Relaxed structures: MnSnIn4S8

One point defect at a time was put into MnSnIn4S8: S vacancy (next to 3 In and 1 Sn); In vacancy (6-fold site). The perfect cell has 28 atoms. Its lattice was held, and the atoms relaxed.

MnSnIn4S8 (R3m), spin-polarized, not the ground state, relaxed in PBEsol:
{"group": "R3m", "cell": {"a": 7.75, "c": 17.611}, "sites": [["In", "3a", 0, 0, 0.3882], ["In", "9b", 0.0043, 0.5022, 0.4977], ["Mn", "3a", 0, 0, 0.9992], ["S", "3a", 0, 0, 0.2461], ["S", "3a", 0, 0, 0.7412], ["S", "9b", 0.0516, 0.5258, 0.7448], ["S", "9b", 0.1978, 0.3955, 0.5893], ["Sn", "3a", 0, 0, 0.5937]]}

MnSnIn4S8 (R3m), spin-polarized, not the ground state, relaxed in r2SCAN (doubtful):
{"group": "R3m", "cell": {"a": 7.959, "c": 17.709}, "sites": [["In", "3a", 0, 0, 0.3859], ["In", "9b", 0.0108, 0.5054, 0.4978], ["Mn", "3a", 0, 0, 0.0025], ["S", "3a", 0, 0, 0.2436], ["S", "3a", 0, 0, 0.7415], ["S", "9b", 0.0277, 0.5138, 0.7531], ["S", "9b", 0.1922, 0.3845, 0.5838], ["Sn", "3a", 0, 0, 0.5861]]}

A neutral S vacancy (next to 3 In and 1 Sn) in MnSnIn4S8 (R3m), 28-atom cell, spin-polarized, not the ground state, relaxed in PBEsol:
27
Lattice="3.875 6.7118 0 3.875 -6.7118 0 0 -4.4745 -11.7407" pbc="T T T"
In 3.875 -6.712 -10.823
S 3.875 -9.341 -10.495
S 1.598 -5.397 -10.495
S 6.152 -5.397 -10.495
In 1.752 -3.463 -8.743
In 5.998 -3.463 -8.743
In 3.875 0.214 -8.743
S 3.875 -4.104 -7.429
S 2.259 -1.304 -7.429
S 5.491 -1.304 -7.429
Sn 3.875 -6.712 -7.261
S 3.875 2.237 -7.214
Mn 3.875 -2.237 -5.952
S 3.875 -6.712 -4.667
S 2.114 -3.254 -4.551
S 5.636 -3.254 -4.551
S 3.875 -0.204 -4.551
In 3.875 2.237 -3.677
In 3.875 -4.471 -3.084
In 1.94 -1.12 -3.084
In 5.81 -1.12 -3.084
S 3.875 -2.237 -1.598
S 1.588 0.917 -1.475
S 6.162 0.917 -1.475
S 3.875 4.878 -1.475
Sn 3.875 2.237 -0.733
Mn 3.875 -6.712 -0.125

A neutral S vacancy (next to 3 In and 1 Sn) in MnSnIn4S8 (R3m), 28-atom cell, spin-polarized, not the ground state, relaxed in r2SCAN (doubtful):
27
Lattice="3.9795 6.8927 0 3.9795 -6.8927 0 0 -4.5951 -11.8057" pbc="T T T"
In 3.979 -6.893 -10.768
S 3.979 -9.475 -10.393
S 1.743 -5.601 -10.393
S 6.216 -5.601 -10.393
In 1.79 -3.562 -8.752
In 6.169 -3.562 -8.752
In 3.979 0.231 -8.752
S 3.979 -4.215 -7.603
S 2.319 -1.339 -7.603
S 5.64 -1.339 -7.603
Sn 3.979 -6.893 -7.316
S 3.979 2.298 -7.268
Mn 3.979 -2.298 -5.992
S 3.979 -6.893 -4.627
S 2.175 -3.339 -4.516
S 5.784 -3.339 -4.516
S 3.979 -0.214 -4.516
In 3.979 2.298 -3.769
In 3.979 -4.585 -3.095
In 1.998 -1.154 -3.095
In 5.961 -1.154 -3.095
S 1.73 0.999 -1.617
S 6.229 0.999 -1.617
S 3.979 4.895 -1.617
S 3.979 -2.298 -1.548
Sn 3.979 2.298 -0.826
Mn 3.979 -6.893 -0.166

A neutral In vacancy (6-fold site) in MnSnIn4S8 (R3m), 28-atom cell, spin-polarized, not the ground state, relaxed in PBEsol:
27
Lattice="3.875 6.7118 0 3.875 -6.7118 0 0 -4.4745 -11.7407" pbc="T T T"
Mn 7.653 -4.418 -11.646
In 4.087 -6.834 -10.872
S 1.903 -5.573 -10.332
S 3.935 -2.272 -10.299
S 3.846 -9.217 -10.236
S 6.031 -5.434 -10.236
In 2.02 -3.378 -8.889
In 3.936 -0.061 -8.889
S 3.856 2.248 -7.627
S 3.924 -4.089 -7.29
S 5.503 -1.353 -7.29
S 2.224 -1.284 -7.269
Sn 3.753 -6.641 -7.072
Mn 3.905 -2.255 -5.961
In 3.927 2.207 -5.231
S 5.653 -3.264 -4.455
S 2.127 -3.207 -4.459
S 3.841 -0.239 -4.459
S 3.852 -6.699 -4.449
In 3.847 -4.497 -2.986
In 1.879 -1.085 -2.952
In 5.818 -1.083 -2.986
S 3.872 -2.236 -1.644
S 1.547 0.941 -1.354
S 6.037 0.989 -1.409
S 3.833 4.902 -1.354
Sn 3.775 2.295 -1.023

A neutral In vacancy (6-fold site) in MnSnIn4S8 (R3m), 28-atom cell, spin-polarized, not the ground state, relaxed in r2SCAN (doubtful):
27
Lattice="3.9795 6.8927 0 3.9795 -6.8927 0 0 -4.5951 -11.8057" pbc="T T T"
Mn 7.842 -4.527 -11.73
In 4.128 -6.979 -10.884
S 1.905 -5.695 -10.399
S 3.988 -9.366 -10.328
S 6.125 -5.663 -10.328
S 3.986 -2.301 -10.179
In 1.93 -3.461 -8.937
In 3.962 0.058 -8.937
S 3.948 2.316 -7.594
S 3.96 -4.458 -7.506
S 5.841 -1.201 -7.506
S 2.043 -1.18 -7.404
Sn 3.847 -6.816 -6.893
Mn 4.141 -2.391 -6.04
In 4.075 2.242 -5.188
S 3.974 -6.89 -4.403
S 2.187 -3.354 -4.449
S 5.895 -3.403 -4.419
S 3.998 -0.217 -4.449
In 3.982 -4.585 -2.978
In 2.013 -1.162 -2.996
In 5.962 -1.156 -2.978
S 3.99 -2.304 -1.637
S 1.726 0.987 -1.521
S 6.128 1.057 -1.541
S 3.988 4.904 -1.521
Sn 3.893 2.348 -0.822
